Relaxed structures: Al2O3

A uniaxial stress strained Al2O3 along [010]. Positive strain is tensile. The atoms and the rest of the lattice relaxed, so that the only stress is the imposed one.

Al2O3 (C2/m), relaxed in MS-B86bl (VASP):
{"group": "C2/m", "cell": {"a": 11.9, "b": 2.935, "c": 5.663, "beta": 104.06}, "sites": [["Al", "4i", 0.0902, 0, 0.2959], ["Al", "4i", 0.1578, 0.5, 0.8172], ["O", "4i", 0.0051, 0.5, 0.2427], ["O", "4i", 0.1601, 0, 0.6092], ["O", "4i", 0.1736, 0, 0.0676]]}

Al2O3 (C2/m), -0.5% uniaxial strain along [010], relaxed in r2SCAN (our DFT code):
{"group": "C2/m", "cell": {"a": 11.833, "b": 2.895, "c": 5.619, "beta": 104.01}, "sites": [["Al", "4i", 0.0905, 0, 0.2957], ["Al", "4i", 0.158, 0.5, 0.8173], ["O", "4i", 0.0046, 0.5, 0.2426], ["O", "4i", 0.1608, 0, 0.6086], ["O", "4i", 0.1735, 0, 0.067]]}

Al2O3 (C2/m), -0.5% uniaxial strain along [010], relaxed in PBEsol (our DFT code):
{"group": "C2/m", "cell": {"a": 11.839, "b": 2.905, "c": 5.634, "beta": 104.03}, "sites": [["Al", "4i", 0.091, 0, 0.2962], ["Al", "4i", 0.158, 0.5, 0.8176], ["O", "4i", 0.0047, 0.5, 0.243], ["O", "4i", 0.1618, 0, 0.6094], ["O", "4i", 0.1733, 0, 0.0659]]}

Al2O3 (C2/m), -0.5% uniaxial strain along [010], relaxed in r2SCAN+rVV10 (our DFT code):
{"group": "C2/m", "cell": {"a": 11.802, "b": 2.891, "c": 5.612, "beta": 104.01}, "sites": [["Al", "4i", 0.0908, 0, 0.2958], ["Al", "4i", 0.1581, 0.5, 0.8173], ["O", "4i", 0.0045, 0.5, 0.243], ["O", "4i", 0.1615, 0, 0.6086], ["O", "4i", 0.1733, 0, 0.0664]]}

Al2O3 (C2/m), -0.5% uniaxial strain along [010], relaxed in MS-B86bl (VASP):
{"group": "C2/m", "cell": {"a": 11.927, "b": 2.92, "c": 5.662, "beta": 104.02}, "sites": [["Al", "4i", 0.0903, 0, 0.2958], ["Al", "4i", 0.1578, 0.5, 0.8174], ["O", "4i", 0.0048, 0.5, 0.2426], ["O", "4i", 0.1603, 0, 0.6089], ["O", "4i", 0.1736, 0, 0.0675]]}

Al2O3 (C2/m), -1% uniaxial strain along [010], relaxed in r2SCAN (our DFT code):
{"group": "C2/m", "cell": {"a": 11.858, "b": 2.88, "c": 5.619, "beta": 103.97}, "sites": [["Al", "4i", 0.0906, 0, 0.2956], ["Al", "4i", 0.158, 0.5, 0.8175], ["O", "4i", 0.0044, 0.5, 0.2425], ["O", "4i", 0.161, 0, 0.6082], ["O", "4i", 0.1735, 0, 0.067]]}

Al2O3 (C2/m), -1% uniaxial strain along [010], relaxed in PBEsol (our DFT code):
{"group": "C2/m", "cell": {"a": 11.865, "b": 2.89, "c": 5.634, "beta": 103.99}, "sites": [["Al", "4i", 0.0911, 0, 0.2962], ["Al", "4i", 0.158, 0.5, 0.8177], ["O", "4i", 0.0044, 0.5, 0.2428], ["O", "4i", 0.162, 0, 0.609], ["O", "4i", 0.1733, 0, 0.066]]}

Al2O3 (C2/m), -1% uniaxial strain along [010], relaxed in r2SCAN+rVV10 (our DFT code):
{"group": "C2/m", "cell": {"a": 11.828, "b": 2.876, "c": 5.612, "beta": 103.97}, "sites": [["Al", "4i", 0.0909, 0, 0.2958], ["Al", "4i", 0.1581, 0.5, 0.8174], ["O", "4i", 0.0043, 0.5, 0.2428], ["O", "4i", 0.1617, 0, 0.6083], ["O", "4i", 0.1733, 0, 0.0664]]}

Al2O3 (C2/m), -1% uniaxial strain along [010], relaxed in MS-B86bl (VASP):
{"group": "C2/m", "cell": {"a": 11.953, "b": 2.906, "c": 5.661, "beta": 103.98}, "sites": [["Al", "4i", 0.0904, 0, 0.2958], ["Al", "4i", 0.1578, 0.5, 0.8175], ["O", "4i", 0.0046, 0.5, 0.2424], ["O", "4i", 0.1604, 0, 0.6086], ["O", "4i", 0.1736, 0, 0.0675]]}

Al2O3 (C2/m), -1.5% uniaxial strain along [010], relaxed in r2SCAN (our DFT code):
{"group": "C2/m", "cell": {"a": 11.884, "b": 2.866, "c": 5.618, "beta": 103.93}, "sites": [["Al", "4i", 0.0907, 0, 0.2956], ["Al", "4i", 0.1579, 0.5, 0.8176], ["O", "4i", 0.0041, 0.5, 0.2423], ["O", "4i", 0.1611, 0, 0.6079], ["O", "4i", 0.1735, 0, 0.067]]}

Al2O3 (C2/m), -1.5% uniaxial strain along [010], relaxed in PBEsol (our DFT code):
{"group": "C2/m", "cell": {"a": 11.891, "b": 2.875, "c": 5.633, "beta": 103.95}, "sites": [["Al", "4i", 0.0911, 0, 0.2961], ["Al", "4i", 0.158, 0.5, 0.8178], ["O", "4i", 0.0041, 0.5, 0.2426], ["O", "4i", 0.1621, 0, 0.6086], ["O", "4i", 0.1734, 0, 0.066]]}

Al2O3 (C2/m), -1.5% uniaxial strain along [010], relaxed in r2SCAN+rVV10 (our DFT code):
{"group": "C2/m", "cell": {"a": 11.853, "b": 2.862, "c": 5.611, "beta": 103.93}, "sites": [["Al", "4i", 0.091, 0, 0.2957], ["Al", "4i", 0.1581, 0.5, 0.8176], ["O", "4i", 0.004, 0.5, 0.2426], ["O", "4i", 0.1618, 0, 0.6079], ["O", "4i", 0.1734, 0, 0.0665]]}

Al2O3 (C2/m), -1.5% uniaxial strain along [010], relaxed in MS-B86bl (VASP):
{"group": "C2/m", "cell": {"a": 11.98, "b": 2.891, "c": 5.66, "beta": 103.94}, "sites": [["Al", "4i", 0.0905, 0, 0.2957], ["Al", "4i", 0.1578, 0.5, 0.8177], ["O", "4i", 0.0043, 0.5, 0.2423], ["O", "4i", 0.1606, 0, 0.6082], ["O", "4i", 0.1736, 0, 0.0675]]}

Al2O3 (C2/m), -1.5% uniaxial strain along [010], other dimensions held, relaxed in r2SCAN (our DFT code):
{"group": "C2/m", "cell": {"a": 11.808, "b": 2.866, "c": 5.62, "beta": 104.05}, "sites": [["Al", "4i", 0.0914, 0, 0.2961], ["Al", "4i", 0.158, 0.5, 0.8176], ["O", "4i", 0.0044, 0.5, 0.243], ["O", "4i", 0.1619, 0, 0.6085], ["O", "4i", 0.1732, 0, 0.0662]]}

Al2O3 (C2/m), -1.5% uniaxial strain along [010], other dimensions held, relaxed in PBEsol (our DFT code):
{"group": "C2/m", "cell": {"a": 11.813, "b": 2.875, "c": 5.635, "beta": 104.06}, "sites": [["Al", "4i", 0.0919, 0, 0.2968], ["Al", "4i", 0.158, 0.5, 0.8178], ["O", "4i", 0.0045, 0.5, 0.2435], ["O", "4i", 0.1631, 0, 0.6093], ["O", "4i", 0.173, 0, 0.0651]]}

Al2O3 (C2/m), -1.5% uniaxial strain along [010], other dimensions held, relaxed in r2SCAN+rVV10 (our DFT code):
{"group": "C2/m", "cell": {"a": 11.776, "b": 2.862, "c": 5.613, "beta": 104.05}, "sites": [["Al", "4i", 0.0916, 0, 0.2963], ["Al", "4i", 0.1581, 0.5, 0.8176], ["O", "4i", 0.0044, 0.5, 0.2434], ["O", "4i", 0.1626, 0, 0.6086], ["O", "4i", 0.1731, 0, 0.0656]]}

Al2O3 (C2/m), -1.5% uniaxial strain along [010], other dimensions held, relaxed in MS-B86bl (VASP):
{"group": "C2/m", "cell": {"a": 11.901, "b": 2.891, "c": 5.663, "beta": 104.06}, "sites": [["Al", "4i", 0.0912, 0, 0.2963], ["Al", "4i", 0.1578, 0.5, 0.8177], ["O", "4i", 0.0047, 0.5, 0.243], ["O", "4i", 0.1614, 0, 0.6088], ["O", "4i", 0.1733, 0, 0.0667]]}
